Triclinic NiNb2O6 from first principles

NiNb2O6 was derived from NiV2O6 (P-1) by replacing V by Nb.

How was it computed?
PBEsol: plane-wave DFT, gave the structure
HSE06: hybrid DFT, at the PBEsol geometry

Computing times, on virtual CPUs of a shared Intel Xeon (Granite Rapids) server
Method | k-points | One run
PBEsol | 5×3×3 | 85 s on 8 CPUs
r2SCAN | 5×3×3 | 6.2 min on 2 CPUs
HSE06 | 3×2×2 | 7.7 min on 4 CPUs
One run is the wall time to compute the 27-atom cell from scratch, at fixed geometry with those k-points, plus any analysis of its bands, orbitals and charges, which differs between methods.

The HSE06 k-mesh misses a band edge, which was reached by a step of 0.08 eV along the PBEsol bands. Bulk NiNb2O6 was computed with parallel spins. At its relaxed geometry under PBEsol, the lower of two antiparallel starts ends within 15 meV per magnetic atom, so the true order is left open.

Where are the atoms?
Triclinic, P-1 (No. 2), with a = 4.974 Å, b = 7.367 Å, c = 9.142 Å, α = 102.3°, β = 90.0°, γ = 94.6°
O 2i (0.756, 0.460, 0.243), 2i (0.287, 0.525, 0.428), 2i (0.285, 0.522, 0.079), 2i (0.333, 0.208, 0.199), 2i (0.328, 0.161, 0.882), 2i (0.324, 0.157, 0.496), 2i (0.834, 0.138, 0.357), 2i (0.101, 0.828, 0.302), 2i (0.836, 0.139, 0.015)
Nb 2i (0.101, 0.578, 0.263), 2i (0.542, 0.278, 0.392), 2i (0.542, 0.279, 0.032)
Ni 2i (0.995, 0.008, 0.166), 1b (0, 0, 1/2)

What is known of its stability?
At 0 K, the machine-learned potential PET-OMat-S finds no imaginary vibration in a supercell of 54 atoms.

What does the calculation predict?
Property | PBEsol | HSE06
Band gap (eV) | 0.86 | 3.72
Formation energy (eV/atom) | −2.195 | n/a
Spin moment per atom (μB) | 0.22 | 0.22
Volume per atom (Å³) | 12.08 | n/a

In PBEsol the valence edge is mainly Ni d and O p; the conduction edge is mainly Ni d and Nb d. The machine-learned potential PET-OMat-S disagrees on the volume per atom, giving 13.03 Å³.

What has been measured?
A sample of this composition has been made, with a cell that fits Pbcn (Peña et al., 2020).